LaAuCuGa (R3m)

This crystal was derived from LaNiCuGa (R3m) by replacing Ni by Au.

The DFT code relaxed the cell in r2SCAN, with the DFT code's soft PAW datasets, plane waves to 500 eV, Gaussian smearing of 0.1 eV. A copy was also relaxed with the hybrid HSE06.

Computing times, on virtual CPUs of a shared AMD EPYC server
Method | k-points | One run
r2SCAN | 12×12×12 | 1.8 min on 1 CPU
r2SCAN+rVV10 | 12×12×12 | 48 s on 1 CPU
HSE06 | 10×10×10 | 62 s on 8 CPUs
HSE12s+SOC | 10×10×10 | 6 min on 16 CPUs
One run is the wall time to compute the 4-atom cell from scratch, at fixed geometry with those k-points, plus any analysis of its bands, orbitals and charges, which differs between methods.

The plasma energy is the unscreened one, from the bands' slopes on the Fermi surface, which was sampled on a fine grid of its own, and not on the k-mesh. It is not the plasmon's energy, which is shifted by transitions between bands. Among metals that have been measured, Drude fits to optical data mostly come within 10% of such values for simple and noble metals. They are up to about 40% lower for transition metals and their compounds, and lower still for strongly correlated ones. The mean over directions is a root mean square, and can be far from the value in any one direction: here the values in the basal plane and along c differ by a factor of up to 1.9. Spin-orbit coupling can matter with Au: in tests on metals with 5d elements, it lowered the plasma energy by 5% typically and 17% at most. The resistivity is only the part that phonons cause in a perfect, ordered crystal, by the Boltzmann equation with harmonic phonons and no thermal expansion. In tests, half of 74 compounds measured 1.1 to 2 times r2SCAN's value, or 1.2 to 2.1 times PBEsol's, in part from their defects. A quarter measured more, carbides often several times as much, and a few about a third less than was computed. Spin-orbit coupling is left out, and can matter with Au: in tests with Ta, W, Re, Ir and Pt, leaving it out put the resistivity 4 to 36% low. The mean over directions is the inverse of the mean conductivity, and is near a polycrystal's value. HSE06 tends to make a metal's bands too wide and its moments too large, so a GGA is often nearer to measurement.

{"space_group": "R3m (No. 160, hexagonal axes)", "abc_angstrom": [4.389, 4.389, 15.171], "angles": [90, 90, 120], "sites": [["Au", "3a", 0, 0, 0.786], ["Cu", "3a", 0, 0, 0.1951], ["Ga", "3a", 0, 0, 0.5181], ["La", "3a", 0, 0, 0.994]]}

Property | r2SCAN | HSE06
Formation energy (eV/atom) | −0.530 | −0.536
Volume per atom (Å³) | 21.09 | 21.25
Resistivity from phonons at 300 K (mean over directions), in μΩ cm | 60.1 | n/a
Drude plasma energy (mean over directions), in eV | 4.50 | n/a

It has no band gap in r2SCAN. It has none in HSE06 or HSE12s+SOC either.

At 0 K, r2SCAN finds no imaginary vibration in a supercell of 256 atoms.